Relaxed structures: CuC4N2H4Cl2

In a sheet of CuC4N2H4Cl2, one Cu atom in 4 was replaced by Zn, Cd or Hg. All runs used one cell of 52 atoms, in which the atoms and the in-plane lattice relaxed.

A sheet of CuC4N2H4Cl2, spin-polarized, relaxed in HSE06:
52
Lattice="-7.7479 -6.808 0 7.7479 -6.808 0 0 0 16.8344" pbc="T T F"
H -0.512 -11.477 6.424
H -4.386 -8.947 6.424
H -0.512 -8.947 6.424
H 3.362 -8.947 6.424
H -4.386 -4.669 6.424
H -0.512 -4.669 6.424
H 3.362 -4.669 6.424
H -0.512 -2.139 6.424
Cl -6.281 -6.808 6.668
Cl -2.407 -6.808 6.668
Cl 1.467 -6.808 6.668
Cl 5.341 -6.808 6.668
C -0.282 -10.904 7.311
C -4.156 -9.52 7.311
C -0.282 -9.52 7.311
C 3.592 -9.52 7.311
C -4.156 -4.096 7.311
C -0.282 -4.096 7.311
C 3.592 -4.096 7.311
C -0.282 -2.712 7.311
N 0 -11.584 8.417
N -3.874 -8.84 8.417
N 0 -8.84 8.417
N 3.874 -8.84 8.417
Cu -3.874 -6.808 8.417
Cu 0 -6.808 8.417
Cu 3.874 -6.808 8.417
N -3.874 -4.776 8.417
N 0 -4.776 8.417
N 3.874 -4.776 8.417
N 0 -2.032 8.417
Cu 0 0 8.417
C 0.282 -10.904 9.523
C -3.592 -9.52 9.523
C 0.282 -9.52 9.523
C 4.156 -9.52 9.523
C -3.592 -4.096 9.523
C 0.282 -4.096 9.523
C 4.156 -4.096 9.523
C 0.282 -2.712 9.523
Cl -5.341 -6.808 10.167
Cl -1.467 -6.808 10.167
Cl 2.407 -6.808 10.167
Cl 6.281 -6.808 10.167
H 0.512 -11.477 10.411
H -3.362 -8.947 10.411
H 0.512 -8.947 10.411
H 4.386 -8.947 10.411
H -3.362 -4.669 10.411
H 0.512 -4.669 10.411
H 4.386 -4.669 10.411
H 0.512 -2.139 10.411

A sheet of CuC4N2H4Cl2, spin-polarized, relaxed in r2SCAN+D3(BJ)-ATM:
52
Lattice="-7.3956 -6.7656 0 7.3956 -6.7656 0 0 0 16.8344" pbc="T T F"
H -0.465 -11.418 6.41
H -4.163 -8.879 6.41
H -0.465 -8.879 6.41
H 3.233 -8.879 6.41
H -4.163 -4.652 6.41
H -0.465 -4.652 6.41
H 3.233 -4.652 6.41
H -0.465 -2.113 6.41
Cl -5.93 -6.766 6.657
Cl -2.232 -6.766 6.657
Cl 1.465 -6.766 6.657
Cl 5.163 -6.766 6.657
C -0.259 -10.841 7.3
C -3.956 -9.456 7.3
C -0.259 -9.456 7.3
C 3.439 -9.456 7.3
C -3.956 -4.076 7.3
C -0.259 -4.076 7.3
C 3.439 -4.076 7.3
C -0.259 -2.69 7.3
N 0 -11.525 8.417
N -3.698 -8.772 8.417
N 0 -8.772 8.417
N 3.698 -8.772 8.417
Cu -3.698 -6.766 8.417
Cu 0 -6.766 8.417
Cu 3.698 -6.766 8.417
N -3.698 -4.76 8.417
N 0 -4.76 8.417
N 3.698 -4.76 8.417
N 0 -2.006 8.417
Cu 0 0 8.417
C 0.259 -10.841 9.535
C -3.439 -9.456 9.535
C 0.259 -9.456 9.535
C 3.956 -9.456 9.535
C -3.439 -4.076 9.535
C 0.259 -4.076 9.535
C 3.956 -4.076 9.535
C 0.259 -2.69 9.535
Cl -5.163 -6.766 10.177
Cl -1.465 -6.766 10.177
Cl 2.232 -6.766 10.177
Cl 5.93 -6.766 10.177
H 0.465 -11.418 10.425
H -3.233 -8.879 10.425
H 0.465 -8.879 10.425
H 4.163 -8.879 10.425
H -3.233 -4.652 10.425
H 0.465 -4.652 10.425
H 4.163 -4.652 10.425
H 0.465 -2.113 10.425

A sheet of CuC4N2H4Cl2, spin-polarized, relaxed in HSEsol:
52
Lattice="-7.4472 -6.7286 0 7.4472 -6.7286 0 0 0 16.8344" pbc="T T F"
H -0.461 -11.364 6.413
H -4.185 -8.822 6.413
H -0.461 -8.822 6.413
H 3.262 -8.822 6.413
H -4.185 -4.635 6.413
H -0.461 -4.635 6.413
H 3.262 -4.635 6.413
H -0.461 -2.094 6.413
Cl -5.969 -6.729 6.686
Cl -2.245 -6.729 6.686
Cl 1.478 -6.729 6.686
Cl 5.202 -6.729 6.686
C -0.255 -10.784 7.305
C -3.979 -9.402 7.305
C -0.255 -9.402 7.305
C 3.468 -9.402 7.305
C -3.979 -4.055 7.305
C -0.255 -4.055 7.305
C 3.468 -4.055 7.305
C -0.255 -2.674 7.305
N 0 -11.46 8.417
N -3.724 -8.726 8.417
N 0 -8.726 8.417
N 3.724 -8.726 8.417
Cu -3.724 -6.729 8.417
Cu 0 -6.729 8.417
Cu 3.724 -6.729 8.417
N -3.724 -4.731 8.417
N 0 -4.731 8.417
N 3.724 -4.731 8.417
N 0 -1.998 8.417
Cu 0 0 8.417
C 0.255 -10.784 9.529
C -3.468 -9.402 9.529
C 0.255 -9.402 9.529
C 3.979 -9.402 9.529
C -3.468 -4.055 9.529
C 0.255 -4.055 9.529
C 3.979 -4.055 9.529
C 0.255 -2.674 9.529
Cl -5.202 -6.729 10.148
Cl -1.478 -6.729 10.148
Cl 2.245 -6.729 10.148
Cl 5.969 -6.729 10.148
H 0.461 -11.364 10.421
H -3.262 -8.822 10.421
H 0.461 -8.822 10.421
H 4.185 -8.822 10.421
H -3.262 -4.635 10.421
H 0.461 -4.635 10.421
H 4.185 -4.635 10.421
H 0.461 -2.094 10.421

Zn substituting for Cu in a sheet of CuC4N2H4Cl2, 1 in 4, spin-polarized, relaxed in HSE06:
52
Lattice="-7.5979 -6.8923 0 7.5979 -6.8923 0 0 0 16.8344" pbc="T T F"
H -0.36 -11.526 6.392
H -4.274 -9.161 6.363
H -0.369 -8.992 6.393
H 3.42 -8.994 6.449
H -0.369 -4.793 6.393
H 3.42 -4.79 6.449
H -4.274 -4.624 6.363
H -0.36 -2.259 6.392
Cl -6.081 -6.892 6.583
Cl -2.356 -6.892 6.642
Cl 1.517 -6.892 6.68
Cl 5.474 -6.892 6.839
C -0.201 -10.951 7.294
C -4.059 -9.693 7.279
C -0.204 -9.568 7.291
C 3.594 -9.6 7.327
C -0.204 -4.216 7.291
C 3.594 -4.185 7.327
C -4.059 -4.091 7.279
C -0.201 -2.834 7.294
Cu -3.926 -6.892 8.284
N 0 -11.627 8.417
N -3.854 -8.961 8.37
N 0 -8.893 8.417
Cu 0 -6.892 8.417
N 0 -4.892 8.417
N -3.854 -4.823 8.37
N 0 -2.157 8.417
Zn 0 0 8.417
N 3.854 -8.961 8.465
N 3.854 -4.823 8.465
Cu 3.926 -6.892 8.551
C 0.201 -10.951 9.54
C -3.594 -9.6 9.507
C 0.204 -9.568 9.543
C -3.594 -4.185 9.507
C 0.204 -4.216 9.543
C 0.201 -2.834 9.54
C 4.059 -9.693 9.555
C 4.059 -4.091 9.555
Cl -5.474 -6.892 9.995
Cl -1.517 -6.892 10.154
Cl 2.356 -6.892 10.192
Cl 6.081 -6.892 10.252
H 0.36 -11.526 10.442
H -3.42 -8.994 10.386
H 0.369 -8.992 10.442
H -3.42 -4.79 10.386
H 0.369 -4.793 10.442
H 0.36 -2.259 10.442
H 4.274 -9.161 10.472
H 4.274 -4.624 10.472

Zn substituting for Cu in a sheet of CuC4N2H4Cl2, 1 in 4, spin-polarized, relaxed in PBEsol:
52
Lattice="-7.3809 -6.7739 0 7.3809 -6.7739 0 0 0 16.8344" pbc="T T F"
H -0.324 -11.373 6.373
H -4.177 -8.952 6.358
H -0.343 -8.8 6.374
H 3.28 -8.809 6.433
H -0.343 -4.747 6.374
H 3.28 -4.738 6.433
H -4.177 -4.596 6.358
H -0.324 -2.174 6.373
Cl -5.852 -6.774 6.575
Cl -2.227 -6.774 6.662
Cl 1.501 -6.774 6.663
Cl 5.343 -6.774 6.825
C -0.185 -10.781 7.283
C -3.956 -9.506 7.275
C -0.191 -9.394 7.279
C 3.468 -9.425 7.317
C -0.191 -4.154 7.279
C 3.468 -4.122 7.317
C -3.956 -4.042 7.275
C -0.185 -2.767 7.283
Cu -3.802 -6.774 8.299
N 0 -11.458 8.417
N -3.734 -8.778 8.376
N 0 -8.717 8.417
Cu 0 -6.774 8.417
N -3.734 -4.77 8.376
N 0 -4.83 8.417
N 0 -2.089 8.417
Zn 0 0 8.417
N 3.734 -8.778 8.459
Cu 3.802 -6.774 8.536
N 3.734 -4.77 8.459
C -3.468 -9.425 9.518
C -3.468 -4.122 9.518
C 0.185 -10.781 9.552
C 3.956 -9.506 9.559
C 0.191 -9.394 9.555
C 0.191 -4.154 9.555
C 3.956 -4.042 9.559
C 0.185 -2.767 9.552
Cl -5.343 -6.774 10.01
Cl -1.501 -6.774 10.171
Cl 2.227 -6.774 10.173
Cl 5.852 -6.774 10.259
H -3.28 -8.809 10.401
H -3.28 -4.738 10.401
H 0.324 -11.373 10.461
H 4.177 -8.952 10.476
H 0.343 -8.8 10.46
H 0.343 -4.747 10.46
H 4.177 -4.596 10.476
H 0.324 -2.174 10.461

Zn substituting for Cu in a sheet of CuC4N2H4Cl2, 1 in 4, spin-polarized, relaxed in r2SCAN:
52
Lattice="-7.4124 -6.8517 0 7.4124 -6.8517 0 0 0 16.8344" pbc="T T F"
H -0.335 -11.471 6.386
H -4.143 -9.073 6.363
H -0.349 -8.928 6.386
H 3.334 -8.949 6.431
H -0.349 -4.775 6.386
H 3.334 -4.755 6.431
H -4.143 -4.63 6.363
H -0.335 -2.232 6.386
Cl -5.893 -6.852 6.581
Cl -2.239 -6.852 6.647
Cl 1.528 -6.852 6.678
Cl 5.353 -6.852 6.82
C -0.191 -10.893 7.288
C -3.947 -9.619 7.276
C -0.195 -9.508 7.285
C 3.502 -9.548 7.314
C -0.195 -4.195 7.285
C 3.502 -4.155 7.314
C -3.947 -4.084 7.276
C -0.191 -2.811 7.288
Cu -3.794 -6.852 8.312
N 0 -11.574 8.417
N -3.742 -8.895 8.38
N 0 -8.829 8.417
Cu 0 -6.852 8.417
N 0 -4.875 8.417
N -3.742 -4.809 8.38
N 0 -2.13 8.417
Zn 0 0 8.417
N 3.742 -8.895 8.455
Cu 3.794 -6.852 8.523
N 3.742 -4.809 8.455
C 0.191 -10.893 9.546
C -3.502 -9.548 9.52
C 0.195 -9.508 9.55
C -3.502 -4.155 9.52
C 0.195 -4.195 9.55
C 0.191 -2.811 9.546
C 3.947 -9.619 9.558
C 3.947 -4.084 9.558
Cl -5.353 -6.852 10.015
Cl -1.528 -6.852 10.156
Cl 2.239 -6.852 10.188
Cl 5.893 -6.852 10.253
H 0.335 -11.471 10.449
H -3.334 -8.949 10.404
H 0.349 -8.928 10.448
H -3.334 -4.755 10.404
H 0.349 -4.775 10.448
H 0.335 -2.232 10.449
H 4.143 -9.073 10.471
H 4.143 -4.63 10.471

Zn substituting for Cu in a sheet of CuC4N2H4Cl2, 1 in 4, spin-polarized, relaxed in r2SCAN+D3(BJ)-ATM:
52
Lattice="-7.3062 -6.8445 0 7.3062 -6.8445 0 0 0 16.8344" pbc="T T F"
H -0.332 -11.463 6.386
H -4.078 -9.055 6.365
H -0.345 -8.919 6.386
H 3.277 -8.943 6.429
H -0.345 -4.77 6.386
H 3.277 -4.746 6.429
H -4.078 -4.634 6.365
H -0.332 -2.226 6.386
Cl -5.794 -6.845 6.576
Cl -2.18 -6.845 6.641
Cl 1.527 -6.845 6.676
Cl 5.276 -6.845 6.811
C -0.189 -10.884 7.287
C -3.887 -9.605 7.276
C -0.193 -9.5 7.284
C 3.447 -9.542 7.312
C -0.193 -4.189 7.284
C -3.887 -4.084 7.276
C 3.447 -4.147 7.312
C -0.189 -2.805 7.287
Cu -3.721 -6.845 8.32
N 0 -11.564 8.417
N -3.679 -8.885 8.382
N 0 -8.821 8.417
Cu 0 -6.845 8.417
N 0 -4.868 8.417
N -3.679 -4.804 8.382
N 0 -2.125 8.417
Zn 0 0 8.417
N 3.679 -8.885 8.452
Cu 3.721 -6.845 8.515
N 3.679 -4.804 8.452
C 0.189 -10.884 9.547
C -3.447 -9.542 9.522
C -3.447 -4.147 9.522
C 0.189 -2.805 9.547
C 3.887 -9.605 9.558
C 0.193 -9.5 9.551
C 0.193 -4.189 9.551
C 3.887 -4.084 9.558
Cl -5.276 -6.845 10.024
Cl -1.527 -6.845 10.159
Cl 2.18 -6.845 10.194
Cl 5.794 -6.845 10.258
H 0.332 -11.463 10.449
H -3.277 -8.943 10.406
H 0.345 -8.919 10.449
H 0.345 -4.77 10.449
H -3.277 -4.746 10.406
H 0.332 -2.226 10.449
H 4.078 -9.055 10.469
H 4.078 -4.634 10.469

Cd substituting for Cu in a sheet of CuC4N2H4Cl2, 1 in 4, spin-polarized, relaxed in HSE06:
52
Lattice="-7.6658 -7.0169 0 7.6658 -7.0169 0 0 0 16.8344" pbc="T T F"
H -0.36 -11.616 6.39
H -4.277 -9.331 6.367
H 3.429 -9.199 6.443
H -0.359 -9.078 6.39
H -0.359 -4.955 6.39
H 3.429 -4.835 6.443
H -4.277 -4.703 6.367
H -0.36 -2.417 6.39
Cl -5.993 -7.017 6.503
Cl -2.346 -7.017 6.66
Cl 1.545 -7.017 6.688
Cl 5.417 -7.017 6.807
C -0.201 -11.04 7.292
C -4.075 -9.869 7.283
C 3.614 -9.795 7.326
C -0.2 -9.659 7.287
C -0.2 -4.374 7.287
C -4.075 -4.165 7.283
C 3.614 -4.239 7.326
C -0.201 -2.994 7.292
Cu -3.905 -7.017 8.297
N 0 -11.71 8.417
N -3.857 -9.141 8.375
N 0 -8.991 8.417
Cu 0 -7.017 8.417
N 0 -5.043 8.417
N -3.857 -4.893 8.375
N 0 -2.324 8.417
Cd 0 0 8.417
N 3.857 -9.141 8.459
Cu 3.905 -7.017 8.538
N 3.857 -4.893 8.459
C 0.201 -11.04 9.543
C -3.614 -9.795 9.508
C 0.2 -9.659 9.547
C 0.2 -4.374 9.547
C -3.614 -4.239 9.508
C 0.201 -2.994 9.543
C 4.075 -9.869 9.551
C 4.075 -4.165 9.551
Cl -5.417 -7.017 10.028
Cl -1.545 -7.017 10.146
Cl 2.346 -7.017 10.174
Cl 5.993 -7.017 10.331
H 0.36 -11.616 10.445
H -3.429 -9.199 10.391
H 0.359 -9.078 10.444
H 0.359 -4.955 10.444
H -3.429 -4.835 10.391
H 0.36 -2.417 10.445
H 4.277 -9.331 10.468
H 4.277 -4.703 10.468

Cd substituting for Cu in a sheet of CuC4N2H4Cl2, 1 in 4, spin-polarized, relaxed in PBEsol (doubtful):
52
Lattice="-7.446 -6.8983 0 7.446 -6.8983 0 0 0 16.8344" pbc="T T F"
H -0.388 -11.461 6.381
H -4.241 -9.12 6.377
H 3.23 -9.014 6.441
H -0.394 -8.883 6.383
H -0.394 -4.914 6.383
H 3.23 -4.782 6.441
H -4.241 -4.676 6.377
H -0.388 -2.335 6.381
Cl -5.784 -6.898 6.49
Cl -2.23 -6.898 6.67
Cl 1.526 -6.898 6.675
Cl 5.268 -6.898 6.781
C -0.218 -10.868 7.285
C -4.003 -9.681 7.287
C 3.456 -9.62 7.324
C -0.22 -9.482 7.28
C -0.22 -4.315 7.28
C 3.456 -4.177 7.324
C -4.003 -4.116 7.287
C -0.218 -2.929 7.285
Cu -3.778 -6.898 8.316
N 0 -11.535 8.417
N -3.735 -8.957 8.381
N 0 -8.815 8.417
Cu 0 -6.898 8.417
N 0 -4.982 8.417
N -3.735 -4.84 8.381
N 0 -2.261 8.417
Cd 0 0 8.417
N 3.735 -8.957 8.453
Cu 3.778 -6.898 8.518
N 3.735 -4.84 8.453
C 0.218 -10.868 9.549
C 4.003 -9.681 9.548
C -3.456 -9.62 9.511
C -3.456 -4.177 9.511
C 4.003 -4.116 9.548
C 0.218 -2.929 9.549
C 0.22 -9.482 9.554
C 0.22 -4.315 9.554
Cl -5.268 -6.898 10.053
Cl -1.526 -6.898 10.16
Cl 2.23 -6.898 10.165
Cl 5.784 -6.898 10.344
H -3.23 -9.014 10.393
H -3.23 -4.782 10.393
H 0.388 -11.461 10.453
H 4.241 -9.12 10.458
H 0.394 -8.883 10.451
H 0.394 -4.914 10.451
H 4.241 -4.676 10.458
H 0.388 -2.335 10.453

Cd substituting for Cu in a sheet of CuC4N2H4Cl2, 1 in 4, spin-polarized, relaxed in r2SCAN:
52
Lattice="-7.4789 -6.9816 0 7.4789 -6.9816 0 0 0 16.8344" pbc="T T F"
H -0.345 -11.568 6.385
H -4.166 -9.253 6.371
H 3.33 -9.159 6.429
H -0.348 -9.02 6.386
H -0.348 -4.943 6.386
H 3.33 -4.804 6.429
H -4.166 -4.71 6.371
H -0.345 -2.395 6.385
Cl -5.818 -6.982 6.488
Cl -2.239 -6.982 6.664
Cl 1.558 -6.982 6.688
Cl 5.29 -6.982 6.78
C -0.196 -10.987 7.286
C -3.973 -9.804 7.282
C 3.514 -9.75 7.315
C -0.196 -9.604 7.281
C -0.196 -4.359 7.281
C -3.973 -4.16 7.282
C 3.514 -4.213 7.315
C -0.196 -2.976 7.286
Cu -3.777 -6.982 8.326
N 0 -11.659 8.417
N -3.748 -9.082 8.384
N 3.748 -9.082 8.45
N 0 -8.932 8.417
Cu 0 -6.982 8.417
N 0 -5.031 8.417
N -3.748 -4.881 8.384
N 3.748 -4.881 8.45
N 0 -2.304 8.417
Cd 0 0 8.417
Cu 3.777 -6.982 8.509
C 0.196 -10.987 9.548
C -3.514 -9.75 9.519
C -3.514 -4.213 9.519
C 0.196 -2.976 9.548
C 3.973 -9.804 9.552
C 0.196 -9.604 9.553
C 0.196 -4.359 9.553
C 3.973 -4.16 9.552
Cl -5.29 -6.982 10.054
Cl -1.558 -6.982 10.147
Cl 2.239 -6.982 10.171
Cl 5.818 -6.982 10.346
H 0.345 -11.568 10.45
H -3.33 -9.159 10.406
H 0.348 -9.02 10.449
H 0.348 -4.943 10.449
H -3.33 -4.804 10.406
H 0.345 -2.395 10.45
H 4.166 -9.253 10.464
H 4.166 -4.71 10.464

Cd substituting for Cu in a sheet of CuC4N2H4Cl2, 1 in 4, spin-polarized, relaxed in r2SCAN+D3(BJ)-ATM:
52
Lattice="-7.3709 -6.9705 0 7.3709 -6.9705 0 0 0 16.8344" pbc="T T F"
H -0.35 -11.556 6.386
H -4.112 -9.232 6.373
H 3.269 -9.145 6.429
H -0.352 -9.005 6.387
H -0.352 -4.936 6.387
H 3.269 -4.796 6.429
H -4.112 -4.709 6.373
H -0.35 -2.385 6.386
Cl -5.724 -6.97 6.479
Cl -2.187 -6.97 6.659
Cl 1.55 -6.97 6.681
Cl 5.215 -6.97 6.766
C -0.198 -10.973 7.286
C -3.919 -9.785 7.283
C 3.457 -9.736 7.315
C -0.198 -9.59 7.281
C -0.198 -4.351 7.281
C -3.919 -4.156 7.283
C 3.457 -4.205 7.315
C -0.198 -2.968 7.286
Cu -3.712 -6.97 8.332
N 0 -11.644 8.417
N -3.69 -9.067 8.386
N 3.69 -9.067 8.448
N 0 -8.92 8.417
Cu 0 -6.97 8.417
N 0 -5.021 8.417
N -3.69 -4.874 8.386
N 3.69 -4.874 8.448
N 0 -2.297 8.417
Cd 0 0 8.417
Cu 3.712 -6.97 8.502
C 0.198 -10.973 9.548
C -3.457 -9.736 9.52
C -3.457 -4.205 9.52
C 0.198 -2.968 9.548
C 3.919 -9.785 9.552
C 0.198 -9.59 9.553
C 0.198 -4.351 9.553
C 3.919 -4.156 9.552
Cl -5.215 -6.97 10.068
Cl -1.55 -6.97 10.154
Cl 2.187 -6.97 10.175
H 0.35 -11.556 10.448
H -3.269 -9.145 10.406
H 0.352 -9.005 10.448
Cl 5.724 -6.97 10.355
H 0.352 -4.936 10.448
H -3.269 -4.796 10.406
H 0.35 -2.385 10.448
H 4.112 -9.232 10.461
H 4.112 -4.709 10.461

Cd substituting for Cu in a sheet of CuC4N2H4Cl2, 1 in 4, spin-polarized, relaxed in HSEsol:
52
Lattice="-7.4242 -6.9178 0 7.4242 -6.9178 0 0 0 16.8344" pbc="T T F"
H -0.337 -11.485 6.387
H -4.137 -9.16 6.373
H 3.304 -9.059 6.437
H -0.339 -8.933 6.389
H -0.339 -4.903 6.389
H 3.304 -4.777 6.437
H -4.137 -4.675 6.373
H -0.337 -2.351 6.387
Cl -5.751 -6.918 6.514
Cl -2.198 -6.918 6.685
Cl 1.551 -6.918 6.705
Cl 5.263 -6.918 6.798
C -0.188 -10.9 7.289
C -3.943 -9.713 7.287
C 3.49 -9.655 7.323
C -0.188 -9.522 7.285
C -0.188 -4.314 7.285
C 3.49 -4.18 7.323
C -3.943 -4.123 7.287
C -0.188 -2.936 7.289
Cu -3.748 -6.918 8.322
N 0 -11.562 8.417
N -3.721 -8.997 8.382
N 0 -8.86 8.417
Cu 0 -6.918 8.417
N 0 -4.976 8.417
N -3.721 -4.839 8.382
N 0 -2.273 8.417
Cd 0 0 8.417
N 3.721 -8.997 8.453
Cu 3.748 -6.918 8.513
N 3.721 -4.839 8.453
C 0.188 -10.9 9.545
C -3.49 -9.655 9.512
C 3.943 -9.713 9.548
C 0.188 -9.522 9.549
C 0.188 -4.314 9.549
C -3.49 -4.18 9.512
C 3.943 -4.123 9.548
C 0.188 -2.936 9.545
Cl -5.263 -6.918 10.036
Cl -1.551 -6.918 10.13
Cl 2.198 -6.918 10.149
Cl 5.751 -6.918 10.32
H 0.337 -11.485 10.447
H -3.304 -9.059 10.397
H 0.339 -8.933 10.446
H 0.339 -4.903 10.446
H -3.304 -4.777 10.397
H 0.337 -2.351 10.447
H 4.137 -9.16 10.461
H 4.137 -4.675 10.461

Hg substituting for Cu in a sheet of CuC4N2H4Cl2, 1 in 4, spin-polarized, relaxed in HSE06:
52
Lattice="-7.7341 -7.1061 0 7.7341 -7.1061 0 0 0 16.8344" pbc="T T F"
H -0.405 -11.692 6.399
H -4.277 -9.399 6.399
H 3.418 -9.397 6.411
H -0.4 -9.149 6.398
H -0.4 -5.063 6.398
H -4.277 -4.813 6.399
H 3.418 -4.815 6.411
H -0.405 -2.52 6.399
Cl -6.145 -7.106 6.537
Cl -2.406 -7.106 6.658
Cl 1.568 -7.106 6.711
Cl 5.294 -7.106 6.716
C -0.226 -11.112 7.296
C -4.093 -9.965 7.303
C 3.618 -9.964 7.31
C -0.224 -9.732 7.291
C -0.224 -4.48 7.291
C -4.093 -4.247 7.303
C 3.618 -4.248 7.31
C -0.226 -3.1 7.296
N 0 -11.777 8.417
N -3.844 -9.27 8.411
N 3.844 -9.27 8.424
N 0 -9.066 8.417
Cu -3.815 -7.106 8.413
Cu 0 -7.106 8.417
Cu 3.815 -7.106 8.421
N 0 -5.146 8.417
N -3.844 -4.942 8.411
N 3.844 -4.942 8.424
N 0 -2.435 8.417
Hg 0 0 8.417
C 0.226 -11.112 9.538
C -3.618 -9.964 9.524
C 4.093 -9.965 9.531
C 0.224 -9.732 9.544
C 0.224 -4.48 9.544
C -3.618 -4.248 9.524
C 4.093 -4.247 9.531
C 0.226 -3.1 9.538
Cl -5.294 -7.106 10.119
Cl -1.568 -7.106 10.123
Cl 2.406 -7.106 10.176
Cl 6.145 -7.106 10.298
H 0.405 -11.692 10.435
H -3.418 -9.397 10.424
H 4.277 -9.399 10.435
H 0.4 -9.149 10.437
H 0.4 -5.063 10.437
H -3.418 -4.815 10.424
H 4.277 -4.813 10.435
H 0.405 -2.52 10.435

Hg substituting for Cu in a sheet of CuC4N2H4Cl2, 1 in 4, spin-polarized, relaxed in PBEsol (doubtful):
52
Lattice="-7.5234 -6.9008 0 7.5234 -6.9008 0 0 0 16.8344" pbc="T T F"
H -0.408 -11.465 6.385
H -4.259 -9.122 6.373
H 3.273 -9.02 6.439
H -0.41 -8.882 6.386
H -0.41 -4.92 6.386
H 3.273 -4.782 6.439
H -4.259 -4.68 6.373
H -0.408 -2.336 6.385
Cl -5.804 -6.901 6.489
Cl -2.251 -6.901 6.677
Cl 1.513 -6.901 6.67
Cl 5.227 -6.901 6.733
C -0.229 -10.868 7.285
C -4.031 -9.683 7.285
C 3.495 -9.625 7.322
C -0.228 -9.482 7.281
C -0.228 -4.32 7.281
C 3.495 -4.177 7.322
C -4.031 -4.118 7.285
C -0.229 -2.934 7.285
Cu -3.798 -6.901 8.326
N 0 -11.528 8.417
N -3.765 -8.96 8.381
N 0 -8.817 8.417
Cu 0 -6.901 8.417
N 0 -4.985 8.417
N -3.765 -4.842 8.381
N 0 -2.274 8.417
Hg 0 0 8.417
N 3.765 -8.96 8.454
Cu 3.798 -6.901 8.509
N 3.765 -4.842 8.454
C 0.229 -10.868 9.55
C 4.031 -9.683 9.549
C -3.495 -9.625 9.512
C -3.495 -4.177 9.512
C 4.031 -4.118 9.549
C 0.229 -2.934 9.55
C 0.228 -9.482 9.553
C 0.228 -4.32 9.553
Cl -5.227 -6.901 10.102
Cl -1.513 -6.901 10.164
Cl 2.251 -6.901 10.158
Cl 5.804 -6.901 10.346
H 0.408 -11.465 10.45
H -3.273 -9.02 10.396
H 0.41 -8.882 10.448
H 0.41 -4.92 10.448
H -3.273 -4.782 10.396
H 0.408 -2.336 10.45
H 4.259 -9.122 10.461
H 4.259 -4.68 10.461

Hg substituting for Cu in a sheet of CuC4N2H4Cl2, 1 in 4, spin-polarized, relaxed in r2SCAN:
52
Lattice="-7.5378 -7.0235 0 7.5378 -7.0235 0 0 0 16.8344" pbc="T T F"
H -0.409 -11.606 6.397
H -4.212 -9.288 6.391
H 3.311 -9.25 6.421
H -0.403 -9.051 6.396
H -0.403 -4.996 6.396
H -4.212 -4.759 6.391
H 3.311 -4.797 6.421
H -0.409 -2.441 6.397
Cl -5.878 -7.024 6.506
Cl -2.282 -7.024 6.668
Cl 1.55 -7.024 6.688
Cl 5.217 -7.024 6.711
C -0.229 -11.02 7.291
C -4.012 -9.85 7.294
C 3.516 -9.828 7.312
C -0.227 -9.637 7.285
C -0.227 -4.41 7.285
C -4.012 -4.197 7.294
C 3.516 -4.219 7.312
C -0.229 -3.027 7.291
N 0 -11.685 8.417
N -3.76 -9.143 8.4
N 3.76 -9.143 8.434
N 0 -8.969 8.417
Cu -3.757 -7.024 8.379
Cu 0 -7.024 8.417
N 0 -5.079 8.417
N -3.76 -4.904 8.4
N 3.76 -4.904 8.434
N 0 -2.362 8.417
Hg 0 0 8.417
Cu 3.757 -7.024 8.456
C 0.229 -11.02 9.544
C 4.012 -9.85 9.54
C -3.516 -9.828 9.523
C 0.227 -9.637 9.549
C 0.227 -4.41 9.549
C -3.516 -4.219 9.523
C 4.012 -4.197 9.54
C 0.229 -3.027 9.544
Cl -5.217 -7.024 10.123
Cl -1.55 -7.024 10.146
Cl 2.282 -7.024 10.167
Cl 5.878 -7.024 10.329
H 0.409 -11.606 10.437
H 4.212 -9.288 10.443
H -3.311 -9.25 10.413
H 0.403 -9.051 10.439
H 0.403 -4.996 10.439
H -3.311 -4.797 10.413
H 4.212 -4.759 10.443
H 0.409 -2.441 10.437

Hg substituting for Cu in a sheet of CuC4N2H4Cl2, 1 in 4, spin-polarized, relaxed in r2SCAN+D3(BJ)-ATM:
52
Lattice="-7.4191 -7.0052 0 7.4191 -7.0052 0 0 0 16.8344" pbc="T T F"
H -0.403 -11.588 6.396
H -4.147 -9.256 6.393
H 3.255 -9.225 6.419
H -0.396 -9.031 6.394
H -0.396 -4.98 6.394
H -4.147 -4.754 6.393
H 3.255 -4.785 6.419
H -0.403 -2.423 6.396
Cl -5.766 -7.005 6.489
Cl -2.221 -7.005 6.668
Cl 1.538 -7.005 6.678
Cl 5.147 -7.005 6.698
C -0.226 -11.001 7.289
C -3.95 -9.821 7.295
C 3.458 -9.803 7.31
C -0.223 -9.618 7.284
C -0.223 -4.392 7.284
C -3.95 -4.189 7.295
C 3.458 -4.207 7.31
C -0.226 -3.01 7.289
N 0 -11.664 8.417
N -3.699 -9.117 8.403
N 3.699 -9.117 8.432
N 0 -8.95 8.417
Cu -3.693 -7.005 8.384
Cu 0 -7.005 8.417
N 0 -5.06 8.417
N -3.699 -4.893 8.403
N 3.699 -4.893 8.432
N 0 -2.347 8.417
Hg 0 0 8.417
Cu 3.693 -7.005 8.451
C 0.226 -11.001 9.545
C -3.458 -9.803 9.525
C 3.95 -9.821 9.54
C -3.458 -4.207 9.525
C 3.95 -4.189 9.54
C 0.226 -3.01 9.545
C 0.223 -9.618 9.55
C 0.223 -4.392 9.55
Cl -5.147 -7.005 10.136
Cl -1.538 -7.005 10.157
Cl 2.221 -7.005 10.166
Cl 5.766 -7.005 10.346
H 0.403 -11.588 10.438
H 4.147 -9.256 10.441
H -3.255 -9.225 10.415
H 0.396 -9.031 10.44
H 0.396 -4.98 10.44
H -3.255 -4.785 10.415
H 4.147 -4.754 10.441
H 0.403 -2.423 10.438
